Relaxed structures: LaGaSb2

In LaGaSb2, every La atom was replaced by Sc or Y. Each began in the structure of LaGaSb2, and the atoms and the lattice relaxed within its symmetry.

LaGaSb2 (C2221), relaxed in r2SCAN (GPAW):
{"group": "C222_1", "cell": {"a": 4.383, "b": 23.197, "c": 4.39}, "sites": [["Ga", "4a", 0.1521, 0, 0], ["La", "4b", 0, 0.1367, 0.25], ["Sb", "4b", 0, 0.2498, 0.75], ["Sb", "4b", 0, 0.4132, 0.25]]}

YGaSb2 (C2221), relaxed in r2SCAN (GPAW):
{"group": "C222_1", "cell": {"a": 4.275, "b": 22.073, "c": 4.31}, "sites": [["Ga", "4a", 0.1561, 0, 0], ["Sb", "4b", 0, 0.2497, 0.75], ["Sb", "4b", 0, 0.4079, 0.25], ["Y", "4b", 0, 0.1373, 0.25]]}

YGaSb2 (C2221), held on the lattice of LaGaSb2, relaxed in PBEsol (VASP):
{"group": "C222_1", "cell": {"a": 4.329, "b": 22.703, "c": 4.364}, "sites": [["Ga", "4a", 0.158, 0, 0], ["Sb", "4b", 0, 0.2497, 0.75], ["Sb", "4b", 0, 0.4071, 0.25], ["Y", "4b", 0, 0.1382, 0.25]]}
